Relaxed structures: PtPd2NiSi4

Biaxial strain was applied to PtPd2NiSi4 in the (100) plane. Positive strain is tensile. Indices refer to the conventional cell of the ordered crystal (Pm). The atoms and the rest of the lattice relaxed, so that the only stress is the imposed one.

PtPd2NiSi4 (Pm), relaxed in PBE (VASP):
{"group": "Pm", "cell": {"a": 5.51, "b": 3.488, "c": 6.011, "beta": 90.17}, "sites": [["Ni", "1a", 0.5037, 0, 0.3045], ["Pd", "1a", 0.0059, 0, 0.1959], ["Pd", "1b", 0.4959, 0.5, 0.6836], ["Pt", "1b", 0.9998, 0.5, 0.8075], ["Si", "1a", 0.1823, 0, 0.5717], ["Si", "1a", 0.6711, 0, 0.9346], ["Si", "1b", 0.334, 0.5, 0.0888], ["Si", "1b", 0.8072, 0.5, 0.4134]]}

PtPd2NiSi4 (Pm), +0.8% biaxial strain in the (100) plane, relaxed in PBE (VASP):
{"group": "Pm", "cell": {"a": 5.477, "b": 3.516, "c": 6.059, "beta": 90.15}, "sites": [["Ni", "1a", 0.5034, 0, 0.3036], ["Pd", "1a", 0.0056, 0, 0.1967], ["Pd", "1b", 0.4965, 0.5, 0.6842], ["Pt", "1b", 0.0002, 0.5, 0.8077], ["Si", "1a", 0.1823, 0, 0.5722], ["Si", "1a", 0.6719, 0, 0.934], ["Si", "1b", 0.3336, 0.5, 0.0888], ["Si", "1b", 0.8065, 0.5, 0.4127]]}

PtPd2NiSi4 (Pm), +1.6% biaxial strain in the (100) plane, relaxed in PBE (VASP):
{"group": "Pm", "cell": {"a": 5.444, "b": 3.544, "c": 6.107, "beta": 90.12}, "sites": [["Ni", "1a", 0.5031, 0, 0.3026], ["Pd", "1a", 0.0053, 0, 0.1976], ["Pd", "1b", 0.4971, 0.5, 0.6849], ["Pt", "1b", 0.0006, 0.5, 0.8079], ["Si", "1a", 0.1825, 0, 0.5728], ["Si", "1a", 0.6728, 0, 0.9335], ["Si", "1b", 0.3331, 0.5, 0.0888], ["Si", "1b", 0.8055, 0.5, 0.4118]]}

PtPd2NiSi4 (Pm), +2.4% biaxial strain in the (100) plane, relaxed in PBE (VASP):
{"group": "Pm", "cell": {"a": 5.412, "b": 3.572, "c": 6.155, "beta": 90.08}, "sites": [["Ni", "1a", 0.5028, 0, 0.3015], ["Pd", "1a", 0.0052, 0, 0.1987], ["Pd", "1b", 0.4976, 0.5, 0.6856], ["Pt", "1b", 0.001, 0.5, 0.8082], ["Si", "1a", 0.1827, 0, 0.5735], ["Si", "1a", 0.674, 0, 0.9329], ["Si", "1b", 0.3327, 0.5, 0.0888], ["Si", "1b", 0.8041, 0.5, 0.4107]]}

PtPd2NiSi4 (Pm), +2.4% biaxial strain in the (100) plane, other dimensions held, relaxed in PBE (VASP):
{"group": "Pm", "cell": {"a": 5.51, "b": 3.572, "c": 6.155, "beta": 90.17}, "sites": [["Ni", "1a", 0.501, 0, 0.3006], ["Pd", "1a", 0.0034, 0, 0.1994], ["Pd", "1b", 0.4988, 0.5, 0.6861], ["Pt", "1b", 0.0027, 0.5, 0.8069], ["Si", "1a", 0.1839, 0, 0.5735], ["Si", "1a", 0.6752, 0, 0.9332], ["Si", "1b", 0.331, 0.5, 0.088], ["Si", "1b", 0.8041, 0.5, 0.4124]]}
